Computed properties of Sn3Pt2S10 (C2/m)

The starting structure is that of SnS2 (P-3m1), with 2/5 of the Sn replaced by Pt in one ordered arrangement.

Method
Structure relaxed by r2SCAN+D3(BJ) in our DFT code. Also run on that structure: the hybrid HSE06+D3(BJ) (our DFT code). Relaxed separately: rVV10 (our DFT code).

Computing times, on virtual CPUs of a shared AMD EPYC server
Method | k-points | One run
r2SCAN+D3(BJ) (our DFT code) | 7×7×2 | 1.7 min on 1 CPU
r2SCAN+D3(BJ) (VASP) | 7×7×2 | not given
rVV10 (our DFT code) | 7×7×2 | 72 s on 1 CPU
r2SCAN+rVV10 (our DFT code) | 7×7×2 | 68 s on 1 CPU
mBEEF (VASP) | 7×7×2 | not given
HISS (our DFT code) | 5×5×2 | 66 s on 4 CPUs
HSE06+D3(BJ) (our DFT code) | 5×5×2 | 64 s on 4 CPUs
One run is the wall time to compute the 15-atom cell from scratch, at fixed geometry with those k-points, plus any analysis of its bands, orbitals and charges, which differs between methods. Semilocal runs correct the energies, forces and stresses of HISS (our DFT code) and HSE06+D3(BJ) (our DFT code) for a coarse k-mesh, and a single run's time leaves them out.

Spin-orbit coupling is left out of the properties listed below, though the crystal holds Pt. The formation energy's elemental references include the S8 molecule. The HSE06+D3(BJ) k-mesh is coarse, which can put its gap about 0.05 eV off.

Structure
The crystal is monoclinic (C2/m). Its primitive cell in POSCAR format:
Sn3Pt2S10
1.0
0 -3.6067 0
-6.6473 1.8033 0.1581
0.5535 0 -13.6465
S Sn Pt
10 3 2
Direct
0.3653 0.7305 0.0152
0.6347 0.2695 0.9848
0.9681 0.9363 0.8125
0.2348 0.4696 0.772
0.5856 0.1712 0.6103
0.8186 0.6372 0.5762
0.1814 0.3628 0.4238
0.4144 0.8288 0.3897
0.7652 0.5304 0.228
0.0319 0.0637 0.1875
0.3968 0.7936 0.202
0 0 0
0.6032 0.2064 0.798
0.2027 0.4055 0.5982
0.7973 0.5945 0.4018

Properties
Band gap (eV): r2SCAN+D3(BJ) gives 1.56, HSE06+D3(BJ) gives 2.11, rVV10 gives 0.98
Formation energy (eV/atom): r2SCAN+D3(BJ) gives −0.576, rVV10 gives −0.493
Volume per atom (Å³): r2SCAN+D3(BJ) gives 21.79, rVV10 gives 22.31
Bulk modulus (GPa): rVV10 gives 39

In r2SCAN+D3(BJ) the gap is indirect; the valence edge is mainly S p; the conduction edge is mainly S p and Pt d.

Stability
At 0 K, rVV10 finds no imaginary vibration at the zone centre, though the machine-learned potential SevenNet-0+D3(BJ) finds a vibration that is very soft or unstable.